Relaxed structures: Sn3SeTe2

The Se and Te atoms of Sn3SeTe2 were arranged in different patterns on the sites that they share. All patterns used one cell of 12 atoms with 6 of these sites, and the atoms and the lattice relaxed.

Sn3SeTe2 (P-3m1), P-3m1 order with 33% unlike pairs, relaxed in PBEsol (Quantum ESPRESSO):
{"group": "P-3m1", "cell": {"a": 4.355, "c": 10.665}, "sites": [["Se", "1b", 0, 0, 0.5], ["Sn", "1a", 0, 0, 0], ["Sn", "2d", "1/3", "2/3", 0.3483], ["Te", "2d", "1/3", "2/3", 0.8255]]}

Sn3SeTe2 (P-3m1), P-3m1 order with 33% unlike pairs, relaxed in SOGGA (VASP):
{"group": "P-3m1", "cell": {"a": 4.334, "c": 10.611}, "sites": [["Se", "1b", 0, 0, 0.5], ["Sn", "1a", 0, 0, 0], ["Sn", "2d", "1/3", "2/3", 0.651], ["Te", "2d", "1/3", "2/3", 0.1749]]}

Sn3SeTe2 (P-3m1), P-3m1 order with 33% unlike pairs, relaxed in r2SCAN (VASP):
{"group": "P-3m1", "cell": {"a": 4.408, "c": 10.874}, "sites": [["Se", "1a", 0, 0, 0], ["Sn", "1b", 0, 0, 0.5], ["Sn", "2d", "1/3", "2/3", 0.8478], ["Te", "2d", "1/3", "2/3", 0.3259]]}

Sn3SeTe2 (P3m1), P3m1 order with 33% unlike pairs, relaxed in PBEsol (Quantum ESPRESSO):
{"group": "P3m1", "cell": {"a": 4.355, "c": 10.666}, "sites": [["Se", "1a", 0, 0, 0.5275], ["Sn", "1a", 0, 0, 0.0265], ["Sn", "1b", "1/3", "2/3", 0.6782], ["Sn", "1c", "2/3", "1/3", 0.3749], ["Te", "1b", "1/3", "2/3", 0.2018], ["Te", "1c", "2/3", "1/3", 0.8529]]}

Sn3SeTe2 (P3m1), P3m1 order with 33% unlike pairs, relaxed in SOGGA (VASP):
{"group": "P3m1", "cell": {"a": 4.334, "c": 10.617}, "sites": [["Se", "1a", 0, 0, 0.4737], ["Sn", "1a", 0, 0, 0.9725], ["Sn", "1b", "1/3", "2/3", 0.3215], ["Sn", "1c", "2/3", "1/3", 0.6235], ["Te", "1b", "1/3", "2/3", 0.7986], ["Te", "1c", "2/3", "1/3", 0.1484]]}

Sn3SeTe2 (P3m1), P3m1 order with 33% unlike pairs, relaxed in r2SCAN (VASP):
{"group": "P3m1", "cell": {"a": 4.406, "c": 11.152}, "sites": [["Se", "1a", 0, 0, 0.457], ["Sn", "1a", 0, 0, 0.9862], ["Sn", "1b", "1/3", "2/3", 0.332], ["Sn", "1c", "2/3", "1/3", 0.6388], ["Te", "1b", "1/3", "2/3", 0.7885], ["Te", "1c", "2/3", "1/3", 0.1357]]}

Sn3SeTe2 (P-3m1), P-3m1 order with 17% unlike pairs, relaxed in PBEsol (Quantum ESPRESSO):
{"group": "P-3m1", "cell": {"a": 4.354, "c": 21.352}, "sites": [["Se", "2d", "1/3", "2/3", 0.9237], ["Sn", "1a", 0, 0, 0], ["Sn", "1b", 0, 0, 0.5], ["Sn", "2d", "1/3", "2/3", 0.1523], ["Sn", "2d", "1/3", "2/3", 0.6737], ["Te", "2c", 0, 0, 0.2394], ["Te", "2d", "1/3", "2/3", 0.4133]]}

Sn3SeTe2 (P-3m1), P-3m1 order with 17% unlike pairs, relaxed in SOGGA (VASP):
{"group": "P-3m1", "cell": {"a": 4.333, "c": 21.246}, "sites": [["Se", "2d", "1/3", "2/3", 0.924], ["Sn", "1a", 0, 0, 0], ["Sn", "1b", 0, 0, 0.5], ["Sn", "2d", "1/3", "2/3", 0.1517], ["Sn", "2d", "1/3", "2/3", 0.674], ["Te", "2c", 0, 0, 0.2389], ["Te", "2d", "1/3", "2/3", 0.4131]]}

Sn3SeTe2 (P-3m1), P-3m1 order with 17% unlike pairs, relaxed in r2SCAN (VASP):
{"group": "P-3m1", "cell": {"a": 4.408, "c": 21.755}, "sites": [["Se", "2d", "1/3", "2/3", 0.9234], ["Sn", "1a", 0, 0, 0], ["Sn", "1b", 0, 0, 0.5], ["Sn", "2d", "1/3", "2/3", 0.1526], ["Sn", "2d", "1/3", "2/3", 0.6736], ["Te", "2c", 0, 0, 0.2398], ["Te", "2d", "1/3", "2/3", 0.4134]]}

Sn3SeTe2 (P-3m1), P3m1 order with 17% unlike pairs, relaxed in PBEsol (Quantum ESPRESSO):
{"group": "P-3m1", "cell": {"a": 4.354, "c": 21.352}, "sites": [["Se", "2d", "1/3", "2/3", 0.9237], ["Sn", "1a", 0, 0, 0], ["Sn", "1b", 0, 0, 0.5], ["Sn", "2d", "1/3", "2/3", 0.1523], ["Sn", "2d", "1/3", "2/3", 0.6737], ["Te", "2c", 0, 0, 0.2394], ["Te", "2d", "1/3", "2/3", 0.4133]]}

Sn3SeTe2 (P-3m1), P3m1 order with 17% unlike pairs, relaxed in SOGGA (VASP):
{"group": "P-3m1", "cell": {"a": 4.333, "c": 21.246}, "sites": [["Se", "2d", "1/3", "2/3", 0.924], ["Sn", "1a", 0, 0, 0], ["Sn", "1b", 0, 0, 0.5], ["Sn", "2d", "1/3", "2/3", 0.1517], ["Sn", "2d", "1/3", "2/3", 0.674], ["Te", "2c", 0, 0, 0.2389], ["Te", "2d", "1/3", "2/3", 0.4131]]}

Sn3SeTe2 (P-3m1), P3m1 order with 17% unlike pairs, relaxed in r2SCAN (VASP):
{"group": "P-3m1", "cell": {"a": 4.408, "c": 21.755}, "sites": [["Se", "2d", "1/3", "2/3", 0.9234], ["Sn", "1a", 0, 0, 0], ["Sn", "1b", 0, 0, 0.5], ["Sn", "2d", "1/3", "2/3", 0.1526], ["Sn", "2d", "1/3", "2/3", 0.6736], ["Te", "2c", 0, 0, 0.2398], ["Te", "2d", "1/3", "2/3", 0.4134]]}
